Relaxed structures: CaRuFeP2

One point defect at a time was put into CaRuFeP2: P vacancy; Ru-on-P antisite; Fe interstitial. The perfect cell has 25 atoms. Its lattice was held, and the atoms relaxed.

A neutral P vacancy in CaRuFeP2 (I-4m2), 25-atom cell, spin-polarized, relaxed in PBEsol:
24
Lattice="1.9576 -5.8728 4.8221 5.8728 1.9576 4.8221 -1.9576 5.8728 4.8221" pbc="T T T"
Fe 1.959 -0.028 2.446
Ru 0 2 2.461
P 0.01 -0.001 3.54
Ca 1.958 1.958 4.799
Ca 1.968 -1.951 4.865
P 3.915 -3.915 6.149
P 0.004 -0.011 6.134
P 3.912 -0.017 6.093
P 0.003 3.932 6.093
P 3.911 3.926 6.134
Fe -0.096 1.964 7.115
Fe 4.011 1.951 7.115
Ru 5.873 0 7.22
Ru 1.971 0.195 7.249
Ru 1.944 3.72 7.249
Fe 3.913 -1.93 7.268
P 1.955 -1.837 8.327
P 1.96 5.752 8.327
P 5.862 -1.956 8.362
Ca 0.048 0.058 9.627
Ca 3.867 3.857 9.627
Ca 3.905 -0.007 9.687
Fe 5.873 0 12.059
Ru 3.915 1.915 12.106

A neutral Ru-on-P antisite in CaRuFeP2 (I-4m2), 25-atom cell, spin-polarized, relaxed in PBEsol:
25
Lattice="1.9576 -5.8728 4.8221 5.8728 1.9576 4.8221 -1.9576 5.8728 4.8221" pbc="T T T"
Fe 1.961 -0.01 2.431
Ru 0.011 1.965 2.423
P 0.004 -0.004 3.525
Ca 1.921 -1.939 4.81
Ca 5.843 1.931 4.812
Ca 1.958 1.958 4.846
P 3.915 -3.915 6.071
P 3.908 -0.012 6.084
P 0.007 3.927 6.084
P 3.932 3.919 6.089
Ru 1.952 -0.015 7.2
Ru 5.873 0 7.205
Fe -0.039 1.954 7.197
Fe 3.954 1.961 7.197
Ru 1.963 3.931 7.2
Fe 3.912 -1.947 7.253
P 5.868 -1.954 8.347
P 1.956 -1.946 8.359
P 1.959 5.861 8.359
Ru 1.958 1.958 8.649
Ca 3.952 -0.018 9.633
Ca 3.945 3.941 9.634
P 5.856 1.954 10.911
Fe 5.873 0 12.034
Ru 3.905 1.95 12.067

A neutral Fe interstitial in CaRuFeP2 (I-4m2), 25-atom cell, spin-polarized, relaxed in PBEsol:
26
Lattice="1.9576 -5.8728 4.8221 5.8728 1.9576 4.8221 -1.9576 5.8728 4.8221" pbc="T T T"
Fe 1.953 -0.012 2.345
Ru -0.005 1.946 2.295
P 0.018 0.121 3.575
Ca 1.998 -1.896 4.831
Ca 2.378 1.804 4.827
Fe 0.039 2.122 4.874
P 3.916 -3.926 6.046
P 3.909 3.905 6.037
P 0.037 0.13 6.107
P -0.059 3.855 6.206
P 3.925 -0.002 6.285
Ru 1.96 3.869 7.186
Fe 3.912 -1.98 7.283
Ru 1.939 -0.019 7.332
Fe 3.918 1.977 7.302
Ru 5.869 0.039 7.396
Fe -0.006 1.957 7.353
P 1.976 5.873 8.183
P 1.911 -2.04 8.301
P 5.866 -1.972 8.427
P 1.959 1.954 8.428
Ca 3.888 -0.021 9.666
Ca 3.533 4.01 9.657
Ca 3.888 7.744 9.652
Fe 5.868 0.024 11.932
Ru 3.923 2 11.987
